Crystal record: Zn2GeS4 (P-42m)

Zn2GeS4 was built from Zn2SnSe4 (P-42m) by replacing Se by S, then replacing Sn by Ge.

The geometry is from HSE06 (VASP, 500 eV cutoff) under symmetry constraints. Single-point runs followed with rSCAN (GPAW). Values from r2SCAN (VASP) and the machine-learned potential PET-MAD-S 1.6 follow a separate relaxation.

Computing times, on virtual CPUs of a shared Intel Xeon server
Method | k-points | One run
HSE06 (VASP) | 3×3×3 | not given
r2SCAN (VASP) | 5×5×5 | not given
rSCAN (GPAW) | 5×5×5 | 98 s on 2 CPUs
TASK (VASP) | 5×5×5 | not given
HSE12 (VASP) | 3×3×3 | not given
HSE06+BSE (VASP) | 7×7×7 | not given
PET-MAD-S 1.6 | n/a | under 1 s on 1 CPU
One run is the wall time to compute the 7-atom cell from scratch, at fixed geometry with those k-points, plus any analysis of its bands, orbitals and charges, which differs between methods. Semilocal runs correct the energies, forces and stresses of HSE06 (VASP) for a coarse k-mesh, and a single run's time leaves them out. The time of a method with +BSE in its name includes its semilocal bands and screening, but not the run whose gap it borrows.

The formation energy's elemental references include the S8 molecule. The HSE06 k-mesh is coarse, which can put its gap about 0.05 eV off.

The crystal is tetragonal, P-42m (No. 111), with a = 5.445 Å, c = 4.978 Å. Its sites are Zn 2e (0, 1/2, 0); S 4n (0.251, 0.251, 0.728); Ge 1b (1/2, 1/2, 1/2). Zn has 4 S at 2.35 Å; Ge has 4 S at 2.23 Å.

At 0 K, PET-MAD-S 1.6 finds no imaginary vibration in a supercell of 56 atoms.

Property | HSE06 | r2SCAN | PET-MAD-S 1.6 | rSCAN
Band gap (eV) | 2.83 | 1.98 | n/a | 2.02
Formation energy (eV/atom) | −0.671 | −0.715 | −0.748 | n/a
Volume per atom (Å³) | 21.08 | 20.72 | 20.81 | n/a
Bulk modulus (GPa) | n/a | n/a | 54 | n/a
Harmonic-mean electron mass (m_e) | 0.348 | 0.355 | n/a | n/a

In HSE06 the gap is indirect; the valence edge is mainly S p. Excitons were added by the Bethe-Salpeter equation (HSE06+BSE, in VASP), on r2SCAN bands moved rigidly to the gap of HSE06. The equation's k-mesh and limited bands can put its refractive index 5% off, or 10% near the absorption edge. HSE06's gap is often 1 to 3 eV too narrow in a wide-gap crystal, and about 1 eV in a thin film, which puts the excitons too low by as much, and an index up to 15% too high. In HSE06+BSE, the mean refractive index at 589 nm is 2.60.